Zn2SnC2 (Imm2)

Zn2SnC2 was built from Ge2SnC2 (Imm2; itself made from Ge by substitution) by replacing Ge by Zn.

Method
We optimised the atoms and lattice with plane-wave r2SCAN+rVV10 in VASP, keeping the symmetry. For comparison we relaxed it with rev-vdW-DF2 (VASP).

Computing times, on virtual CPUs of a shared AMD EPYC server
Method | k-points | One run
r2SCAN+rVV10 (VASP) | 10×10×10 | 7 min on 16 CPUs
rev-vdW-DF2 (VASP) | 10×10×10 | 2.8 min on 12 CPUs
One run is the wall time to compute the 10-atom cell from scratch, at fixed geometry with those k-points, plus any analysis of its bands, orbitals and charges, which differs between methods.

A machine-learned potential finds that this structure, once disturbed, distorts and gains at least 314 meV per atom. The formation energy's elemental references include diamond-cubic C. The density of states is a broadened average over interpolated bands, and can be 20% or more from the value at the Fermi level itself.

Structure
The crystal is orthorhombic (Imm2). Its primitive cell in POSCAR format:
Zn2SnC2
1.0
0 -3.5039 0
-2.7255 0 0
1.3627 -1.7519 -16.1309
C Zn Sn
4 4 2
Direct
0.9929 0.0071 0.0142
0.7956 0.2044 0.4088
0.2059 0.7941 0.5882
0.1869 0.3131 0.6263
0.9466 0.5534 0.1069
0.3885 0.6115 0.223
0.3185 0.1815 0.363
0.7481 0.7519 0.5037
0.6347 0.3653 0.7306
0.5323 0.9677 0.9355

Properties
Property | r2SCAN+rVV10 | rev-vdW-DF2
Formation energy (eV/atom) | 0.896 | 0.868
Volume per atom (Å³) | 15.40 | 15.75
Density of states at E_F (states/eV per atom) | 0.28 | 0.30

It has no band gap in r2SCAN+rVV10.

Stability
In r2SCAN+rVV10 it is unstable against its elements.